Relaxed structures: MgZnO2

One point defect at a time was put into strained MgZnO2: O vacancy (next to 2 Mg and 4 Zn); Mg vacancy; Zn vacancy. The perfect cell has 32 atoms. Its lattice was held, and the atoms relaxed.

A neutral O vacancy (next to 2 Mg and 4 Zn) in MgZnO2 (P4/mmm), under +3% of biaxial strain in the (001) plane, 32-atom cell, relaxed in PBE (VASP):
{"group": "Imm2", "cell": {"a": 8.364, "b": 8.857, "c": 8.857}, "sites": [["Mg", "4c", 0.2388, 0.5, 0.2497], ["Mg", "4c", 0.2474, 0, 0.2475], ["Mg", "8e", 0.2496, 0.2495, 0.0019], ["O", "2a", 0, 0, 0.2625], ["O", "2b", 0, 0.5, 0.2554], ["O", "2b", 0, 0.5, 0.7521], ["O", "4c", 0.247, 0, 0.5087], ["O", "4c", 0.2474, 0, 0.002], ["O", "4d", 0, 0.2516, 0.5051], ["O", "4d", 0, 0.2563, 0.0047], ["O", "8e", 0.2499, 0.2504, 0.2533], ["Zn", "2a", 0, 0, 0.4981], ["Zn", "2a", 0, 0, 0.9449], ["Zn", "2b", 0, 0.5, 0.502], ["Zn", "2b", 0, 0.5, 0.9973], ["Zn", "4d", 0, 0.2435, 0.2478], ["Zn", "4d", 0, 0.2457, 0.7504]]}

A neutral Mg vacancy in MgZnO2 (P4/mmm), under +3% of biaxial strain in the (001) plane, 32-atom cell, spin-polarized, relaxed in PBE (VASP):
{"group": "I4/mmm", "cell": {"a": 8.857, "c": 8.364}, "sites": [["Mg", "2b", 0, 0, 0.5], ["Mg", "4c", 0, 0.5, 0], ["Mg", "8h", 0.2453, 0.2453, 0], ["O", "4d", 0, 0.5, 0.25], ["O", "4e", 0, 0, 0.261], ["O", "8f", 0.25, 0.25, 0.25], ["O", "8i", 0, 0.2691, 0], ["O", "8j", 0, 0.2479, 0.5], ["Zn", "16n", 0, 0.243, 0.2446]]}

A neutral Zn vacancy in MgZnO2 (P4/mmm), under +3% of biaxial strain in the (001) plane, 32-atom cell, spin-polarized, relaxed in PBE (VASP):
{"group": "I4/mmm", "cell": {"a": 8.857, "c": 8.364}, "sites": [["Mg", "16n", 0, 0.2451, 0.2525], ["O", "4d", 0, 0.5, 0.25], ["O", "4e", 0, 0, 0.2359], ["O", "8f", 0.25, 0.25, 0.25], ["O", "8i", 0, 0.25, 0], ["O", "8j", 0, 0.2698, 0.5], ["Zn", "2a", 0, 0, 0], ["Zn", "4c", 0, 0.5, 0], ["Zn", "8h", 0.2463, 0.2463, 0.5]]}
